Ni4CrSe8 (F-43m)

Ni4CrSe8 was derived from Ni4CuSe8 (F-43m) by replacing Cu by Cr.

Method
PBEsol: plane-wave DFT (our DFT code), gave the structure
HSE06: hybrid DFT (our DFT code), relaxed for itself
PET-OMat-S: machine-learned potential, relaxed for itself
r2SCAN: meta-GGA DFT (VASP), relaxed for itself

Computing times, on virtual CPUs of a shared AMD EPYC server
Method | k-points | One run
PBEsol (our DFT code) | 6×6×6 | 81 s on 1 CPU
r2SCAN (VASP) | 6×6×6 | not given
HLE17 (VASP) | 6×6×6 | not given
HSE06 (our DFT code) | 6×6×6 | 1.9 min on 16 CPUs
PET-OMat-S | n/a | under 1 s on 1 CPU
PBEsol+DMFT (w2dynamics) | 6×6×6 | not given
One run is the wall time to compute the 13-atom cell from scratch, at fixed geometry with those k-points, plus any analysis of its bands, orbitals and charges, which differs between methods. DMFT's k-points and times are for primitive cells, which can have fewer atoms, and one run covers its bands and all the iterations of its loop.

HSE06 tends to make a metal's bands too wide and its moments too large, so a GGA is often nearer to measurement. The density of states is a broadened average over interpolated bands, and can be 20% or more from the value at the Fermi level itself. Bulk Ni4CrSe8 was computed with parallel spins. At its relaxed geometry under PBEsol, the lower of two antiparallel starts ends about 20 meV per magnetic atom lower, so the moment, gap and stability given are not the ground state's.

Properties
Method | Formation energy (eV/atom) | Spin moment per atom (μB) | Volume per atom (Å³) | Density of states within 0.4 eV of E_F (states/eV per atom)
PBEsol | −0.264 | 0.16 | 18.65 | 0.65
HSE06 | n/a | 0.46 | n/a | 0.32
PET-OMat-S | −0.241 | n/a | 19.67 | n/a
r2SCAN | n/a | 0.45 | n/a | 0.54

It has no band gap in PBEsol, and the states at the Fermi level are mainly Se p and Ni d. It has none in HSE06 either. Dynamical mean-field theory (PBEsol+DMFT in w2dynamics; U = 4.5 eV and J = 0.7 eV on Cr d; U = 8.5 eV and J = 0.93 eV on Ni d; a static U of 3 eV on Se p) describes the paramagnet at 600 K. Such results depend on U and J, and some true Mott insulators stay metals. The paramagnet is a bad metal, in which d electrons of Cr scatter too strongly to form quasiparticles, so it has no mass enhancement. It has unscreened d moments of up to 2.6 μB.

Stability
At 0 K, PET-OMat-S finds almost no stiffness against one strain.

Structure
The crystal is cubic (F-43m). Its primitive cell in POSCAR format:
Ni4CrSe8
1.0
0 4.9489 4.9489
4.9489 0 4.9489
4.9489 4.9489 0
Ni Cr Se
4 1 8
Direct
0.6203 0.1392 0.6203
0.6203 0.6203 0.1392
0.6203 0.6203 0.6203
0.1392 0.6203 0.6203
0 0 0
0.8652 0.4044 0.8652
0.8652 0.8652 0.4044
0.8652 0.8652 0.8652
0.4044 0.8652 0.8652
0.3845 0.8466 0.3845
0.3845 0.3845 0.8466
0.3845 0.3845 0.3845
0.8466 0.3845 0.3845